Computed properties of In2Al2P3Sb (Amm2)

This crystal was modelled from In2Ga2P3Sb (Amm2; itself made from InP by substitution) by replacing Ga by Al.

How was it computed?
VASP relaxed the cell in PBEsol, with PBE PAW potentials (Al, P, In_d, Sb), a 520 eV cutoff, Gaussian smearing of 0.1 eV. That geometry also served for r2SCAN (VASP). A copy was also relaxed with the machine-learned potential PET-OMat-S.

Computing times, on virtual CPUs of a shared server
Method | k-points | One run
PBEsol (VASP) | 9×6×6 | 5.1 min on 1 CPU
r2SCAN (VASP) | 9×6×6 | 7.5 min on 2 CPUs
PET-OMat-S | n/a | under 1 s on 1 CPU
One run is the wall time to compute the 8-atom cell from scratch, at fixed geometry with those k-points, plus any analysis of its bands, orbitals and charges, which differs between methods.

The formation energy's elemental references include orthorhombic P.

Where are the atoms?
data_In2Al2P3Sb
_symmetry_space_group_name_H-M 'Amm2'
_symmetry_Int_Tables_number 38
_cell_length_a 4.104
_cell_length_b 8.299
_cell_length_c 11.66
_cell_angle_alpha 90
_cell_angle_beta 90
_cell_angle_gamma 90
loop_
_atom_site_label
_atom_site_fract_x
_atom_site_fract_y
_atom_site_fract_z
P1 0.5 0 0.3647
P2 0 0.2513 0.1354
Al1 0.5 0.2339 0.2436
In1 0 0 0.0145
In2 0 0 0.4997
Sb1 0.5 0 0.8631

Al has 3 P at 2.40 to 2.41 and 1 Sb at 2.61 Å.

What does the calculation predict?
Method | Band gap (eV) | Formation energy (eV/atom) | Volume per atom (Å³) | Bulk modulus (GPa)
PBEsol | 0.00 | −0.255 | 24.82 | n/a
PET-OMat-S | n/a | −0.295 | 25.63 | 59
r2SCAN | 0.42 | n/a | n/a | n/a

It has no band gap in PBEsol. The tight-binding model GFN1-xTB has no result, as it failed a test of convergence.

What is known of its stability?
At 0 K, PET-OMat-S finds no imaginary vibration in a supercell of 16 atoms.